Relaxed structures: LaO2

In LaO2, every La atom was replaced by Ce, Pr or Sm. Each began in the structure of LaO2, and the atoms and the lattice relaxed within its symmetry.

LaO2 (C2/m), relaxed in PBEsol (VASP):
{"group": "C2/m", "cell": {"a": 6.747, "b": 4.094, "c": 6.606, "beta": 97.68}, "sites": [["La", "4i", 0.2005, 0, 0.2314], ["O", "4i", 0.0734, 0.5, 0.4258], ["O", "4i", 0.1536, 0, 0.8616]]}

SmO2 (C2/m), spin-polarized, relaxed in PBEsol (VASP):
{"group": "C2/m", "cell": {"a": 6.5, "b": 3.953, "c": 6.342, "beta": 97.95}, "sites": [["O", "4i", 0.0758, 0.5, 0.4232], ["O", "4i", 0.1522, 0, 0.8613], ["Sm", "4i", 0.2032, 0, 0.2299]]}
